Mg4Cu2S5O (C2/m)

This crystal was derived from Ca2CuO3 (Immm) by replacing 83.3% of the O by S in an ordered pattern, then replacing Ca by Mg.

VASP relaxed the cell in PBEsol, with PBE PAW potentials (O, Mg, S, Cu), a 520 eV cutoff, Gaussian smearing of 0.1 eV. A copy was also relaxed with the machine-learned potential SevenNet-0.

Computing times, on virtual CPUs of a shared AMD EPYC server
Method | k-points | One run
PBEsol (VASP) | 6×6×6 | not given
r2SCAN (VASP) | 6×6×6 | not given
HSE06 (VASP) | 6×6×6 | not given
SevenNet-0 | n/a | under 1 s on 1 CPU
PBEsol+DMFT (w2dynamics) | 8×6×6 | 12 min on 8 CPUs
One run is the wall time to compute the 12-atom cell from scratch, at fixed geometry with those k-points, plus any analysis of its bands, orbitals and charges, which differs between methods. HSE06 (VASP) takes its exact exchange from every second k-point along each axis. DMFT's k-points and times are for primitive cells, which can have fewer atoms, and one run covers its bands and all the iterations of its loop.

The cell's proportions changed by 29% as it relaxed. A machine-learned potential finds that this structure, once disturbed, distorts and gains at least 72 meV per atom. The formation energy's elemental references include the S8 molecule.

The crystal is monoclinic (C2/m). Its primitive cell in fractional coordinates:
a, b, c = 6.279, 4.988, 7.273 Å; α, β, γ = 83.97°, 115.57°, 104.09°
O 0.25 0.75 0
S 0.75 0.25 0
S 0.3098 0.5299 0.6664
S 0.8566 0.9701 0.6664
S 0.1902 0.9701 0.3336
S 0.6434 0.5299 0.3336
Mg 0.2054 0.492 0.2606
Mg 0.5552 0.008 0.2606
Mg 0.2946 0.008 0.7394
Mg 0.9448 0.492 0.7394
Cu 0.0033 0.9725 0
Cu 0.4967 0.5275 0

Mg has 1 O at 2.26 and 5 S at 2.53 to 2.75 Å; Cu has 1 O at 2.11 and 3 S at 2.19 to 2.35 Å.

At 0 K, SevenNet-0 finds it unstable, with imaginary vibration at the zone centre (down to 62i cm⁻¹).

Property | PBEsol | SevenNet-0
Formation energy (eV/atom) | −0.970 | −0.933
Volume per atom (Å³) | 16.61 | 16.72
Bulk modulus (GPa) | n/a | 61

It has no band gap in PBEsol. Dynamical mean-field theory (PBEsol+DMFT in w2dynamics; U = 9.4 eV and J = 0.98 eV on Cu d; a static U of 8 eV on O p and 3 eV on S p) describes the paramagnet at 600 K. Such results depend on U and J, and some true Mott insulators stay metals. The paramagnet is a Fermi liquid. It has a mass enhancement of 1.0 and no large unscreened d moment.